Relaxed structures: LaIrGe2

Films of LaIrGe2 with (001) faces were cut to different thicknesses. Each has the bulk's composition, and bare surfaces. The in-plane lattice was held at the bulk's, and all atoms relaxed.

The (001) surface of LaIrGe2 (Cmcm), 4.4 Å film, relaxed in r2SCAN:
8
Lattice="8.8987 -0.0164 0 -1.0814 4.2682 0 0 0 15.1862" pbc="T T F"
Ge 4.131 3.318 6.103
La 1.726 0.437 6.549
Ge 7.616 1.93 6.572
Ir 5.179 1.312 7.163
Ir 2.638 2.94 8.023
Ge 0.201 2.322 8.614
La 6.091 3.814 8.637
Ge 3.687 0.934 9.083

The (001) surface of LaIrGe2 (Cmcm), 4.4 Å film, relaxed in PBEsol:
8
Lattice="8.8444 -0.0001 0 -1.0671 4.2117 0 0 0 15.1862" pbc="T T F"
Ge 4.139 3.29 6.081
La 1.72 0.436 6.569
Ge 7.566 1.917 6.568
Ir 5.141 1.303 7.174
Ir 2.636 2.909 8.012
Ge 0.211 2.295 8.618
La 6.058 3.776 8.617
Ge 3.638 0.922 9.105

The (001) surface of LaIrGe2 (Cmcm), 6.6 Å film, relaxed in r2SCAN:
12
Lattice="8.8987 -0.0164 0 -1.0814 4.2682 0 0 0 17.3724" pbc="T T F"
Ge 3.686 3.205 6.414
Ge 7.71 1.953 6.522
Ir 5.359 1.358 6.577
La 1.826 0.463 6.661
Ge 4.183 1.06 8.686
Ge 0.026 2.278 8.686
Ir 2.422 2.885 8.686
La 5.988 3.788 8.686
La 1.826 0.463 10.712
Ir 5.359 1.358 10.796
Ge 7.71 1.953 10.85
Ge 3.686 3.205 10.958

The (001) surface of LaIrGe2 (Cmcm), 6.6 Å film, relaxed in PBEsol:
12
Lattice="8.8444 -0.0001 0 -1.0671 4.2117 0 0 0 17.3724" pbc="T T F"
Ge 3.659 3.168 6.413
Ge 7.681 1.946 6.515
Ir 5.339 1.353 6.584
La 1.813 0.459 6.69
Ge 4.159 1.054 8.686
Ge 0.018 2.246 8.686
Ir 2.405 2.85 8.686
La 5.956 3.75 8.686
La 1.813 0.459 10.683
Ir 5.339 1.353 10.789
Ge 7.681 1.946 10.858
Ge 3.659 3.168 10.959

The (001) surface of LaIrGe2 (Cmcm), 8.7 Å film, relaxed in r2SCAN:
16
Lattice="8.8987 -0.0164 0 -1.0814 4.2682 0 0 0 19.5587" pbc="T T F"
Ge 3.766 3.225 6.402
Ge 7.765 1.967 6.527
Ir 5.42 1.373 6.568
La 1.859 0.471 6.678
Ir 2.478 2.899 8.606
Ge 4.237 1.073 8.72
Ge 0.099 2.296 8.695
La 6.001 3.791 8.666
Ge 3.58 3.178 10.839
La 1.817 0.46 10.893
Ge 7.719 1.956 10.863
Ir 5.339 1.353 10.953
La 5.958 3.781 12.881
Ge 0.052 2.284 13.032
Ir 2.397 2.878 12.991
Ge 4.051 1.026 13.157

The (001) surface of LaIrGe2 (Cmcm), 8.7 Å film, relaxed in PBEsol:
16
Lattice="8.8444 -0.0001 0 -1.0671 4.2117 0 0 0 19.5587" pbc="T T F"
Ge 3.723 3.184 6.408
Ge 7.731 1.959 6.524
Ir 5.393 1.366 6.58
La 1.845 0.467 6.716
Ir 2.454 2.863 8.615
Ge 4.209 1.066 8.727
Ge 0.088 2.263 8.701
La 5.961 3.751 8.664
Ge 3.569 3.145 10.832
La 1.817 0.46 10.895
Ir 5.324 1.349 10.943
Ge 7.689 1.948 10.857
La 5.933 3.744 12.842
Ge 0.046 2.253 13.035
Ir 2.384 2.845 12.979
Ge 4.054 1.027 13.151
